Relaxed structures: WMo3Te8

Shear strain was applied to WMo3Te8 between [010] and [001]. The strain is the decrease of the right angle between them, in hundredths of a radian. Indices refer to the conventional cell of the ordered crystal (Pmm2). On the hexagonal axes of the simpler crystal in which Mo and W aren't told apart, [001] is of the type <10-10> and [010] is of the type <0001>. Only the atoms relaxed in the strained cells.

WMo3Te8 (Pmm2), +1.5% shear strain between [010] and [001], relaxed in rev-vdW-DF2 (VASP):
{"group": "Pm", "cell": {"a": 6.124, "b": 3.535, "c": 14.072, "beta": 90.86}, "sites": [["Mo", "1a", 0.167, 0, 0.4999], ["Mo", "1a", 0.8338, 0, 0.0001], ["Mo", "1b", 0.3339, 0.5, 0.0001], ["Te", "1a", 0.1631, 0, 0.8711], ["Te", "1a", 0.1712, 0, 0.1291], ["Te", "1a", 0.8294, 0, 0.3708], ["Te", "1a", 0.8376, 0, 0.6291], ["Te", "1b", 0.3283, 0.5, 0.3705], ["Te", "1b", 0.3364, 0.5, 0.6293], ["Te", "1b", 0.6631, 0.5, 0.8711], ["Te", "1b", 0.6711, 0.5, 0.1291], ["W", "1b", 0.6653, 0.5, 0.4999]]}

WMo3Te8 (Pmm2), +3% shear strain between [010] and [001], relaxed in rev-vdW-DF2 (VASP):
{"group": "Pm", "cell": {"a": 6.124, "b": 3.535, "c": 14.074, "beta": 91.72}, "sites": [["Mo", "1a", 0.1649, 0, 0.5001], ["Mo", "1a", 0.8359, 0, 0.9999], ["Mo", "1b", 0.3359, 0.5, 0.9999], ["Te", "1a", 0.1611, 0, 0.8709], ["Te", "1a", 0.1773, 0, 0.1289], ["Te", "1a", 0.8233, 0, 0.371], ["Te", "1a", 0.8395, 0, 0.6293], ["Te", "1b", 0.3221, 0.5, 0.3707], ["Te", "1b", 0.3384, 0.5, 0.6294], ["Te", "1b", 0.6611, 0.5, 0.8709], ["Te", "1b", 0.6772, 0.5, 0.1289], ["W", "1b", 0.6633, 0.5, 0.5001]]}

WMo3Te8 (Pmm2), +4.5% shear strain between [010] and [001], relaxed in rev-vdW-DF2 (VASP):
{"group": "Pm", "cell": {"a": 6.125, "b": 3.535, "c": 14.076, "beta": 92.58}, "sites": [["Mo", "1a", 0.1611, 0, 0.5004], ["Mo", "1a", 0.8396, 0, 0.9996], ["Mo", "1b", 0.3397, 0.5, 0.9996], ["Te", "1a", 0.1607, 0, 0.8706], ["Te", "1a", 0.1853, 0, 0.1286], ["Te", "1a", 0.8153, 0, 0.3713], ["Te", "1a", 0.8399, 0, 0.6296], ["Te", "1b", 0.3141, 0.5, 0.371], ["Te", "1b", 0.3388, 0.5, 0.6298], ["Te", "1b", 0.6607, 0.5, 0.8706], ["Te", "1b", 0.6852, 0.5, 0.1286], ["W", "1b", 0.6595, 0.5, 0.5004]]}
